Crystal record: HfSiP2 (Pm)

This crystal was modelled from ZrSiP2 (Pm) by replacing Zr by Hf.

The geometry is from PBEsol (our DFT code, 420 eV cutoff) under symmetry constraints. Values from the hybrid HSE06 (our DFT code), the machine-learned potential PET-OMAD-S and r2SCAN (VASP) follow a separate relaxation.

Computing times, on virtual CPUs of a shared AMD EPYC server
Method | k-points | One run
PBEsol (our DFT code) | 11×10×8 | 52 s on 1 CPU
r2SCAN (VASP) | 11×10×8 | not given
HSE06 (our DFT code) | 10×10×8 | 65 s on 4 CPUs
PET-OMAD-S | n/a | under 1 s on 1 CPU
One run is the wall time to compute the 4-atom cell from scratch, at fixed geometry with those k-points, plus any analysis of its bands, orbitals and charges, which differs between methods.

The formation energy's elemental references include orthorhombic P. HSE06 tends to make a metal's bands too wide and its moments too large, so a GGA is often nearer to measurement. The density of states is a broadened average over interpolated bands, and can be 20% or more from the value at the Fermi level itself.

The crystal is monoclinic, Pm (No. 6), with a = 3.620 Å, b = 3.605 Å, c = 5.251 Å, β = 110.1°. Its sites are Si 1b (0.078, 1/2, 0.408); P 1a (0.677, 0, 0.420), 1b (0.423, 1/2, 0.848); Hf 1a (0.996, 0, 0.000).

Property | PBEsol | HSE06 | PET-OMAD-S | r2SCAN
Formation energy (eV/atom) | −0.796 | −0.796 | −0.787 | −0.768
Volume per atom (Å³) | 16.09 | 16.47 | 16.14 | 16.54
Bulk modulus (GPa) | 130 | n/a | 124 | n/a
Density of states at E_F (states/eV per atom) | 0.03 | 0.02 | n/a | 0.03
Shear modulus (GPa) | 92 | n/a | 80 | n/a
Debye temperature from elasticity (K) | 476 | n/a | 444 | n/a
Highest phonon at Γ (cm⁻¹) | 506 | 524 | 503 | n/a

It has no band gap in PBEsol. It has none in HSE06 either.

At 0 K, PBEsol finds no imaginary vibration in a supercell of 192 atoms.